Relaxed structures: Ag2ZnSiSe4

The Si and Zn atoms of Ag2ZnSiSe4 were arranged in different patterns on the sites that they share. All patterns used one cell of 24 atoms with 6 of these sites, and the atoms and the lattice relaxed.

Ag2ZnSiSe4 (C2), I-4 order, relaxed in PBE (VASP):
{"group": "C2", "cell": {"a": 8.496, "b": 11.027, "c": 6.008, "beta": 134.99}, "sites": [["Ag", "2a", 0, 0.0001, 0], ["Ag", "2b", 0, 0.2499, 0.5], ["Se", "4c", 0.2122, 0.6299, 0.9474], ["Se", "4c", 0.2352, 0.8702, 0.5227], ["Si", "2b", 0, 0.75, 0.5], ["Zn", "2a", 0, 0.4999, 0]]}
